Relaxed structures: Sc3Fe8Ga

In Sc3Fe8Ga, one Fe atom in 24 (site 1 of 4) was replaced by Co, Os or Pt. All runs used one cell of 36 atoms, in which the atoms and the lattice relaxed.

Sc3Fe8Ga (Cm), spin-polarized, relaxed in r2SCAN:
{"group": "Cm", "cell": {"a": 8.564, "b": 4.943, "c": 8.549, "beta": 109.49}, "sites": [["Fe", "2a", 0.0632, 0.5, 0.1915], ["Fe", "2a", 0.0652, 0, 0.6962], ["Fe", "2a", 0.3144, 0.5, 0.4433], ["Fe", "2a", 0.3151, 0, 0.9453], ["Fe", "4b", 0.3142, 0.249, 0.1915], ["Fe", "4b", 0.3155, 0.2503, 0.6962], ["Ga", "2a", 0.1284, 0.5, 0.8851], ["Sc", "2a", 0.0003, 0, 0.0008], ["Sc", "2a", 0.0047, 0.5, 0.514], ["Sc", "2a", 0.1271, 0, 0.3814]]}

Sc3Fe8Ga (started in Cm), spin-polarized, relaxed in PBEsol (doubtful: it relaxed to a cell whose proportions differ from the given one's by over 8%):
{"group": "R3m", "cell": {"a": 4.791, "c": 23.524}, "sites": [["Fe", "3a", 0, 0, 0.3145], ["Fe", "3a", 0, 0, 0.8146], ["Fe", "9b", 0.0002, 0.5001, 0.5659], ["Fe", "9b", 0.168, 0.3359, 0.3968], ["Ga", "3a", 0, 0, 0.628], ["Sc", "3a", 0, 0, 0.1269], ["Sc", "3a", 0, 0, 0.5052], ["Sc", "3a", 0, 0, 0]]}

Co substituting for Fe (site 1 of 4) in Sc3Fe8Ga (Cm), 1 in 24, spin-polarized, relaxed in r2SCAN:
36
Lattice="0.0004 8.5573 -0.0007 7.4114 4.279 -0.0014 -2.4693 -1.4256 -8.0436" pbc="T T T"
Co 0.003 0.002 -7.605
Fe 2.471 4.28 -7.605
Fe 4.943 8.557 -7.606
Ga 2.497 1.442 -7.115
Ga 0.001 5.675 -7.117
Ga 4.916 5.721 -7.118
Fe -1.227 -0.709 -5.603
Fe 0 1.418 -5.603
Fe -1.23 3.565 -5.604
Fe 1.232 3.564 -5.604
Fe 3.71 3.564 -5.605
Fe 2.472 5.71 -5.605
Fe 1.228 7.849 -5.603
Fe 3.703 7.842 -5.605
Fe 4.942 9.989 -5.605
Sc 2.471 1.427 -4.133
Sc 0.001 5.705 -4.136
Sc 4.942 5.705 -4.137
Fe 0.002 2.845 -3.569
Fe 4.945 2.855 -3.57
Fe 2.465 7.137 -3.57
Sc 0.002 0.001 -3.069
Sc 2.471 4.278 -3.07
Sc 4.94 8.558 -3.071
Fe 1.238 2.138 -1.534
Fe 3.705 2.139 -1.535
Fe -0.002 4.281 -1.54
Fe 4.944 4.283 -1.541
Fe 1.233 6.414 -1.54
Fe 3.707 6.415 -1.541
Fe 6.172 6.418 -1.541
Fe 2.471 8.56 -1.535
Fe 6.182 10.697 -1.541
Sc 0.021 0.012 -0.006
Sc 2.471 4.254 -0.006
Sc 4.92 8.57 -0.007

Co substituting for Fe (site 1 of 4) in Sc3Fe8Ga (Cm), 1 in 24, spin-polarized, relaxed in PBEsol (doubtful: it relaxed to a cell whose proportions differ from the given one's by over 8%):
36
Lattice="0 8.2954 0.0002 7.1841 4.1477 0.0005 -2.3951 -1.3828 -7.848" pbc="T T T"
Sc -2.374 -1.371 -7.845
Sc -0.001 2.741 -7.846
Sc 2.373 6.924 -7.846
Co -0.001 0 -7.405
Fe 2.395 4.147 -7.406
Fe 4.789 8.296 -7.406
Ga 2.414 1.394 -6.935
Ga 0 5.506 -6.934
Ga 4.769 5.542 -6.934
Fe -1.198 -0.692 -5.467
Fe -0.001 1.383 -5.47
Fe -1.198 3.453 -5.475
Fe 1.198 3.454 -5.477
Fe 3.594 3.458 -5.477
Fe 2.392 5.532 -5.475
Fe 1.197 7.604 -5.47
Fe 3.59 7.606 -5.477
Fe 4.792 9.679 -5.477
Sc 2.396 1.383 -4.047
Sc 0 5.528 -4.046
Sc 4.788 5.531 -4.045
Fe -0.001 2.763 -3.485
Fe 4.791 2.766 -3.485
Fe 2.393 6.913 -3.485
Sc 0 0 -2.987
Sc 2.394 4.148 -2.988
Sc 4.789 8.295 -2.987
Fe 1.186 2.081 -1.507
Fe 3.605 2.081 -1.51
Fe -0.003 4.137 -1.497
Fe 4.792 4.139 -1.494
Fe 1.207 6.223 -1.493
Fe 3.581 6.224 -1.496
Fe 5.993 6.229 -1.493
Fe 2.395 8.282 -1.507
Fe 5.98 10.376 -1.493

Os substituting for Fe (site 1 of 4) in Sc3Fe8Ga (Cm), 1 in 24, spin-polarized, relaxed in r2SCAN:
36
Lattice="-0.0005 8.5552 -0.0005 7.4082 4.2771 -0.0009 -2.4687 -1.4253 -8.1165" pbc="T T T"
Os 0.003 0.002 -7.662
Fe 2.47 4.276 -7.678
Fe 4.938 8.556 -7.678
Ga 2.475 1.429 -7.189
Ga 0 5.696 -7.186
Ga 4.933 5.707 -7.187
Fe -1.23 3.57 -5.654
Fe 1.229 3.57 -5.654
Fe 3.705 3.56 -5.654
Fe 2.476 5.705 -5.654
Fe 3.706 7.834 -5.654
Fe 4.935 9.984 -5.654
Fe -1.242 -0.717 -5.603
Fe -0.001 1.436 -5.6
Fe 1.243 7.837 -5.601
Sc 2.47 1.426 -4.174
Sc 0.001 5.704 -4.17
Sc 4.94 5.704 -4.17
Fe -0.001 2.857 -3.602
Fe 4.937 2.85 -3.603
Fe 2.473 7.126 -3.603
Sc 0 0 -3.086
Sc 2.469 4.277 -3.097
Sc 4.938 8.555 -3.097
Fe 1.221 2.147 -1.596
Fe 3.717 2.146 -1.596
Fe -0.001 4.282 -1.558
Fe 4.938 4.281 -1.558
Fe 1.231 6.414 -1.557
Fe 3.707 6.414 -1.558
Fe 6.17 6.415 -1.558
Fe 2.47 8.539 -1.596
Fe 6.176 10.691 -1.558
Sc 0.006 0.003 -0.003
Sc 2.469 4.272 -0.003
Sc 4.933 8.557 -0.004

Os substituting for Fe (site 1 of 4) in Sc3Fe8Ga (Cm), 1 in 24, spin-polarized, relaxed in PBEsol (doubtful: it relaxed to a cell whose proportions differ from the given one's by over 8%):
36
Lattice="-0.0002 8.3173 0 7.2027 4.1585 0 -2.4009 -1.3862 -7.9043" pbc="T T T"
Os 0 0 -7.454
Fe 2.402 4.158 -7.462
Fe 4.801 8.319 -7.462
Ga 2.42 1.397 -6.984
Ga 0 5.522 -6.985
Ga 4.782 5.556 -6.985
Fe -1.226 -0.708 -5.476
Fe 0 1.419 -5.473
Fe -1.201 3.474 -5.519
Fe 1.2 3.473 -5.515
Fe 3.595 3.46 -5.516
Fe 2.408 5.54 -5.519
Fe 1.229 7.608 -5.473
Fe 3.607 7.62 -5.515
Fe 4.794 9.701 -5.516
Sc 2.398 1.385 -4.071
Sc 0 5.547 -4.076
Sc 4.804 5.543 -4.076
Fe -0.01 2.789 -3.508
Fe 4.801 2.772 -3.509
Fe 2.41 6.914 -3.508
Sc -0.001 -0.001 -3.007
Sc 2.401 4.159 -3.011
Sc 4.802 8.317 -3.011
Fe 1.167 2.1 -1.541
Fe 3.632 2.097 -1.54
Fe 0.001 4.157 -1.51
Fe 4.8 4.152 -1.51
Fe 1.206 6.242 -1.511
Fe 3.6 6.24 -1.51
Fe 6.008 6.241 -1.511
Fe 2.401 8.278 -1.541
Fe 5.995 10.399 -1.51
Sc 7.183 4.147 -0.002
Sc 2.401 4.18 -0.002
Sc 4.821 8.307 -0.002

Pt substituting for Fe (site 1 of 4) in Sc3Fe8Ga (Cm), 1 in 24, spin-polarized, relaxed in r2SCAN:
36
Lattice="0.0004 8.5662 -0.001 7.4191 4.2834 -0.002 -2.4714 -1.4269 -8.1451" pbc="T T T"
Pt 0.003 0.002 -7.686
Fe 2.476 4.282 -7.706
Fe 4.947 8.569 -7.707
Ga 2.601 1.502 -7.197
Ga 0.004 5.566 -7.186
Ga 4.823 5.786 -7.187
Fe -1.234 3.566 -5.679
Fe 1.233 3.564 -5.685
Fe 3.721 3.573 -5.684
Fe 2.472 5.714 -5.68
Fe 3.703 7.852 -5.686
Fe 4.955 10.003 -5.685
Fe -1.237 -0.714 -5.58
Fe -0.003 1.437 -5.585
Fe 1.243 7.845 -5.586
Sc 2.48 1.432 -4.205
Sc 0.001 5.705 -4.179
Sc 4.942 5.715 -4.18
Fe -0.007 2.865 -3.619
Fe 4.95 2.858 -3.619
Fe 2.478 7.128 -3.62
Sc 0.002 0.001 -3.085
Sc 2.474 4.28 -3.111
Sc 4.944 8.569 -3.112
Fe 1.218 2.156 -1.657
Fe 3.726 2.151 -1.662
Fe 2.476 8.543 -1.658
Fe -0.012 4.289 -1.558
Fe 4.955 4.285 -1.553
Fe 1.24 6.412 -1.554
Fe 3.709 6.411 -1.559
Fe 6.174 6.434 -1.555
Fe 6.189 10.715 -1.554
Sc 0.074 0.043 -0.003
Sc 2.472 4.201 -0.01
Sc 4.875 8.607 -0.011

Pt substituting for Fe (site 1 of 4) in Sc3Fe8Ga (Cm), 1 in 24, spin-polarized, relaxed in PBEsol (doubtful: it relaxed to a cell whose proportions differ from the given one's by over 8%):
36
Lattice="0.0001 8.3118 -0.0001 7.1985 4.156 -0.0002 -2.3994 -1.3853 -7.9456" pbc="T T T"
Pt 0.001 0.001 -7.498
Fe 2.402 4.153 -7.501
Fe 4.798 8.315 -7.501
Ga 2.489 1.437 -7.01
Ga 0.001 5.438 -7.002
Ga 4.71 5.593 -7.002
Fe -1.22 -0.705 -5.461
Fe -0.003 1.414 -5.462
Fe -1.205 3.465 -5.544
Fe 1.201 3.466 -5.546
Fe 3.6 3.467 -5.545
Fe 2.398 5.536 -5.544
Fe 1.224 7.602 -5.462
Fe 3.602 7.619 -5.546
Fe 4.802 9.696 -5.546
Sc 2.404 1.388 -4.106
Sc 0 5.536 -4.089
Sc 4.794 5.543 -4.09
Fe -0.012 2.787 -3.532
Fe 4.802 2.772 -3.532
Fe 2.408 6.908 -3.532
Sc -0.002 -0.001 -3.013
Sc 2.399 4.158 -3.027
Sc 4.801 8.31 -3.028
Fe 1.164 2.102 -1.61
Fe 3.633 2.097 -1.614
Fe 2.403 8.269 -1.61
Fe -0.01 4.153 -1.517
Fe 4.805 4.15 -1.514
Fe 1.21 6.226 -1.512
Fe 3.592 6.227 -1.517
Fe 5.997 6.247 -1.513
Fe 5.997 10.398 -1.514
Sc 0.034 0.02 0
Sc 2.399 4.118 -0.004
Sc 4.766 8.33 -0.004
